Computed properties of YNi2Zn (Pmma)

The starting structure is a calculated one, made by putting other elements into a structure from the Materials Project or the Crystallography Open Database and relaxing it with the learned potential PET-OMat.

Structure relaxed by r2SCAN in the program VASP. Also run on that structure: the hybrid HSE06 (VASP). Relaxed separately: PBEsol (VASP) and the machine-learned potential PET-OMat-S.

Computing times, on virtual CPUs of a shared Intel Xeon server
Method | k-points | One run
r2SCAN (VASP) | 8×10×6 | not given
r2SCAN (GPAW) | 8×10×6 | 15 min on 8 CPUs
PBEsol (VASP) | 8×10×6 | not given
OFR2 (VASP) | 8×10×6 | not given
HSE06 (VASP) | 6×8×6 | not given
PET-OMat-S | n/a | under 1 s on 1 CPU
One run is the wall time to compute the 8-atom cell from scratch, at fixed geometry with those k-points, plus any analysis of its bands, orbitals and charges, which differs between methods. HSE06 (VASP) takes its exact exchange from every second k-point along each axis.

The properties listed below are for a state with no moment on Ni. HSE06 tends to make a metal's bands too wide and its moments too large, so a GGA is often nearer to measurement. The density of states is a broadened average over interpolated bands, and can be 20% or more from the value at the Fermi level itself. The k-mesh alone can make changes of about 3% in the density of states, so its trend here is hardly resolved.

The crystal is orthorhombic, Pmma (No. 51), with a = 4.918 Å, b = 3.932 Å, c = 6.579 Å. Its sites are Ni 2b (0, 1/2, 0), 2e (1/4, 0, 0.116); Zn 2f (1/4, 1/2, 0.338); Y 2e (1/4, 0, 0.705).

At 0 K, PET-OMat-S finds no imaginary vibration in a supercell of 64 atoms.

Property | Method and value
Formation energy (eV/atom) | r2SCAN gives −0.418, PBEsol gives −0.430, PET-OMat-S gives −0.437
Volume per atom (Å³) | r2SCAN gives 15.90, PBEsol gives 15.53, PET-OMat-S gives 16.13
Bulk modulus (GPa) | PET-OMat-S gives 93
Density of states at E_F (states/eV per atom) | r2SCAN gives 0.67, HSE06 gives 0.41, PBEsol gives 0.70

It has no band gap in r2SCAN, and the states at the Fermi level are mainly Ni d. It has none in HSE06 either.